Relaxed structures: Cd4Zn4Se3Te5

The amount of Ga in Cd4Zn4Se3Te5 was varied, by putting it in place of one Cd atom (site 4 of 4) in cells of 32 and 16 atoms. In each cell the atoms and the lattice relaxed.

Cd4Zn4Se3Te5 (Pm), relaxed in PBEsol (GPAW):
{"group": "Pm", "cell": {"a": 7.506, "b": 4.315, "c": 14.274, "beta": 99.81}, "sites": [["Cd", "1a", 0.1171, 0, 0.3825], ["Cd", "1a", 0.3966, 0, 0.1216], ["Cd", "1b", 0.1096, 0.5, 0.8654], ["Cd", "1b", 0.3668, 0.5, 0.6243], ["Se", "1a", 0.1701, 0, 0.5704], ["Se", "1a", 0.7067, 0, 0.0559], ["Se", "1a", 0.9212, 0, 0.8046], ["Te", "1a", 0.4484, 0, 0.3205], ["Te", "1b", 0.1742, 0.5, 0.0618], ["Te", "1b", 0.4585, 0.5, 0.822], ["Te", "1b", 0.7017, 0.5, 0.5639], ["Te", "1b", 0.9162, 0.5, 0.3024], ["Zn", "1a", 0.6457, 0, 0.8793], ["Zn", "1a", 0.8797, 0, 0.6299], ["Zn", "1b", 0.6283, 0.5, 0.3792], ["Zn", "1b", 0.8592, 0.5, 0.116]]}

Ga substituting for Cd (site 4 of 4) in Cd4Zn4Se3Te5 (Pm), 12.5% Ga, relaxed in r2SCAN (VASP):
32
Lattice="0 -8.6788 0 7.6164 -4.3394 0.0012 -2.5361 4.3394 14.1763" pbc="T T T"
Se 5.298 -8.679 0.783
Se 5.239 -4.339 0.789
Te 1.19 -6.586 0.924
Te 1.19 -2.093 0.924
Zn 6.264 -10.858 1.63
Zn 6.264 -6.5 1.63
Ga 2.785 -8.679 1.7
Cd 2.711 -4.339 1.718
Te 6.179 -10.845 4.276
Te 6.179 -6.513 4.276
Te 2.541 -8.679 4.485
Te 2.576 -4.339 4.55
Zn 3.802 -6.525 5.348
Zn 3.802 -2.154 5.348
Cd -0.097 -4.339 5.435
Cd -0.118 0 5.443
Te 3.901 -6.509 7.978
Te 3.901 -2.17 7.978
Se -0.183 -4.339 8.103
Se -0.168 0 8.107
Zn 5.081 -8.679 8.932
Cd 1.209 -6.505 8.855
Zn 5.108 -4.339 8.932
Cd 1.209 -2.174 8.855
Se 4.965 -8.679 11.408
Se 5.002 -4.339 11.41
Te 1.423 -6.5 11.668
Te 1.423 -2.179 11.668
Cd -1.34 -2.184 12.286
Cd -1.34 2.184 12.286
Zn 2.744 -4.339 12.469
Zn 2.698 0 12.469

Ga substituting for Cd (site 4 of 4) in Cd4Zn4Se3Te5 (Pm), 12.5% Ga, relaxed in PBEsol (GPAW):
32
Lattice="0 -8.6012 0 7.5349 -4.3006 -0.0024 -2.5158 4.3006 14.0473" pbc="T T T"
Se 5.218 -8.601 0.781
Se 5.172 -4.301 0.779
Te 1.168 -6.514 0.914
Te 1.168 -2.087 0.914
Zn 6.181 -10.766 1.629
Zn 6.181 -6.437 1.629
Ga 2.741 -8.601 1.675
Cd 2.678 -4.301 1.705
Te 6.123 -10.747 4.247
Te 6.123 -6.455 4.247
Te 2.519 -8.601 4.431
Te 2.552 -4.301 4.5
Zn 3.761 -6.465 5.304
Zn 3.761 -2.136 5.304
Cd -0.085 -4.301 5.383
Cd -0.106 0 5.386
Te 3.853 -6.454 7.908
Te 3.853 -2.147 7.908
Se -0.166 -4.301 8.019
Se -0.162 0 8.021
Zn 5.04 -8.601 8.844
Cd 1.193 -6.45 8.769
Zn 5.046 -4.301 8.843
Cd 1.193 -2.151 8.769
Se 4.915 -8.601 11.305
Se 4.95 -4.301 11.309
Te 1.394 -6.442 11.551
Te 1.394 -2.159 11.551
Cd -1.329 -2.165 12.178
Cd -1.329 2.165 12.178
Zn 2.701 -4.301 12.343
Zn 2.659 0 12.342

Ga substituting for Cd (site 4 of 4) in Cd4Zn4Se3Te5 (Pm), 25% Ga, relaxed in r2SCAN (VASP):
16
Lattice="0 -4.3214 0 -7.638 0 0.0247 2.5912 0 -14.1807" pbc="T T T"
Se 0.269 0 -13.39
Te -3.858 -2.161 -13.216
Zn 1.234 -2.161 -12.527
Ga -2.28 0 -12.475
Te 1.112 -2.161 -9.892
Te -2.535 0 -9.685
Zn -1.279 -2.161 -8.843
Cd -5.185 0 -8.704
Te -1.182 -2.161 -6.21
Se -5.264 0 -6.043
Cd -3.865 -2.161 -5.302
Zn 0.025 0 -5.247
Se -0.072 0 -2.772
Te -3.646 -2.161 -2.49
Cd -6.408 -2.161 -1.859
Zn -2.327 0 -1.697

Ga substituting for Cd (site 4 of 4) in Cd4Zn4Se3Te5 (Pm), 25% Ga, relaxed in PBEsol (GPAW):
16
Lattice="0 -4.284 0 -7.561 0 0.0288 2.5731 0 -14.0477" pbc="T T T"
Se 0.263 0 -13.265
Te -3.825 -2.142 -13.088
Zn 1.216 -2.142 -12.398
Ga -2.251 0 -12.362
Te 1.115 -2.142 -9.785
Te -2.502 0 -9.594
Zn -1.261 -2.142 -8.75
Cd -5.118 0 -8.622
Te -1.17 -2.142 -6.144
Se -5.192 0 -5.99
Cd -3.821 -2.142 -5.249
Zn 0.036 0 -5.206
Se -0.06 0 -2.742
Te -3.617 -2.142 -2.47
Cd -6.342 -2.142 -1.829
Zn -2.305 0 -1.695
